Relaxed structures: NbZr2TiO8

In NbZr2TiO8, every Ti atom was replaced by Si or Ge. Each began in the structure of NbZr2TiO8, and the atoms and the lattice relaxed within its symmetry.

NbZr2SiO8 (P-4m2), unstable to distortion according to a learned potential, relaxed in PBE (VASP):
{"group": "P-4m2", "cell": {"a": 3.51, "c": 10.641}, "sites": [["Nb", "1c", 0.5, 0.5, 0.5], ["O", "2g", 0, 0.5, 0.0747], ["O", "2g", 0, 0.5, 0.3456], ["O", "2g", 0, 0.5, 0.5865], ["O", "2g", 0, 0.5, 0.842], ["Si", "1b", 0.5, 0.5, 0], ["Zr", "2e", 0, 0, 0.2445]]}

NbZr2GeO8 (P-4m2), unstable to distortion according to a learned potential, relaxed in PBE (VASP):
{"group": "P-4m2", "cell": {"a": 3.56, "c": 10.671}, "sites": [["Ge", "1b", 0.5, 0.5, 0], ["Nb", "1c", 0.5, 0.5, 0.5], ["O", "2g", 0, 0.5, 0.0856], ["O", "2g", 0, 0.5, 0.3483], ["O", "2g", 0, 0.5, 0.5841], ["O", "2g", 0, 0.5, 0.8375], ["Zr", "2e", 0, 0, 0.2452]]}

NbZr2SiO8 (P-4m2), held on the lattice of NbZr2TiO8, relaxed in PBE (VASP):
{"group": "P-4m2", "cell": {"a": 3.557, "c": 10.435}, "sites": [["Nb", "1c", 0.5, 0.5, 0.5], ["O", "2g", 0, 0.5, 0.0772], ["O", "2g", 0, 0.5, 0.3462], ["O", "2g", 0, 0.5, 0.5871], ["O", "2g", 0, 0.5, 0.8424], ["Si", "1b", 0.5, 0.5, 0], ["Zr", "2e", 0, 0, 0.2437]]}
